Computed properties of Ge6SSe5 (P2/m)

This crystal was derived from Pb6SSe5 (P2/m; itself made from PbSe by substitution) by replacing Pb by Ge.

Method
Structure relaxed by PBE in the program VASP. Relaxed separately: the machine-learned potential SevenNet-l3i5.

Computing times, on virtual CPUs of a shared server
Method | k-points | One run
PBE (VASP) | 5×8×3 | 3.1 min on 8 CPUs
SevenNet-l3i5 | n/a | 1 s on 1 CPU
One run is the wall time to compute the 12-atom cell from scratch, at fixed geometry with those k-points, plus any analysis of its bands, orbitals and charges, which differs between methods.

A machine-learned potential finds that this structure, once disturbed, distorts and gains at least 28 meV per atom. The formation energy's elemental references include the S8 molecule.

Properties
Property | PBE | SevenNet-l3i5
Formation energy (eV/atom) | −0.207 | −0.203
Volume per atom (Å³) | 22.27 | 22.51
Bulk modulus (GPa) | n/a | 56

It has no band gap in PBE.

Stability
At 0 K, SevenNet-l3i5 finds it unstable, with imaginary vibration at the zone centre (down to 106i cm⁻¹).

Structure
The crystal is monoclinic (P2/m). Its primitive cell in extended XYZ format, in Å:
12
Lattice="6.8903 0 -0.0002 0 3.9798 0 -0.0003 0 9.7438" pbc="T T T"
S 0 0 4.872
Se 4.594 0 8.079
Se 1.147 1.99 8.116
Se 5.743 1.99 1.628
Se 3.445 1.99 4.872
Se 2.296 0 1.665
Ge 0 0 0
Ge 3.445 1.99 0
Ge 2.256 0 6.464
Ge 1.112 1.99 3.307
Ge 5.778 1.99 6.436
Ge 4.634 0 3.28